Relaxed structures: CoGe

In CoGe, one Ge atom in 16 was replaced by Zn or In. All runs used one cell of 32 atoms, in which the atoms and the lattice relaxed.

CoGe (P213), relaxed in PBEsol (GPAW):
{"group": "P2_13", "cell": {"a": 4.575}, "sites": [["Co", "4a", 0.1114, 0.8886, 0.3886], ["Ge", "4a", 0.0902, 0.4098, 0.5902]]}

Zn substituting for Ge in CoGe (P213), 1 in 16, relaxed in PBEsol (GPAW):
{"group": "R3", "cell": {"a": 12.903, "c": 7.966}, "sites": [["Co", "3a", 0, 0, 0.1005], ["Co", "9b", 0.0072, 0.6307, 0.6286], ["Co", "9b", 0.0111, 0.1331, 0.6365], ["Co", "9b", 0.0379, 0.2132, 0.9653], ["Co", "9b", 0.1665, 0.3334, 0.4447], ["Co", "9b", 0.1737, 0.4588, 0.9592], ["Ge", "9b", 0.0015, 0.5023, 0.4094], ["Ge", "9b", 0.0527, 0.86, 0.2006], ["Ge", "9b", 0.0537, 0.3573, 0.1959], ["Ge", "9b", 0.1373, 0.1136, 0.8634], ["Ge", "9b", 0.148, 0.6967, 0.1933], ["Zn", "3a", 0, 0, 0.4089]]}

In substituting for Ge in CoGe (P213), 1 in 16, spin-polarized, relaxed in PBEsol (GPAW):
{"group": "R3", "cell": {"a": 12.967, "c": 8.029}, "sites": [["Co", "3a", 0, 0, 0.0948], ["Co", "9b", 0.0014, 0.5022, 0.1125], ["Co", "9b", 0.007, 0.6281, 0.6297], ["Co", "9b", 0.0095, 0.1357, 0.6416], ["Co", "9b", 0.0374, 0.2131, 0.9641], ["Co", "9b", 0.1712, 0.4568, 0.9572], ["Ge", "9b", 0.0012, 0.5018, 0.4087], ["Ge", "9b", 0.0526, 0.3576, 0.1935], ["Ge", "9b", 0.054, 0.8581, 0.1953], ["Ge", "9b", 0.1379, 0.1144, 0.8639], ["Ge", "9b", 0.1448, 0.6987, 0.1984], ["In", "3a", 0, 0, 0.41]]}
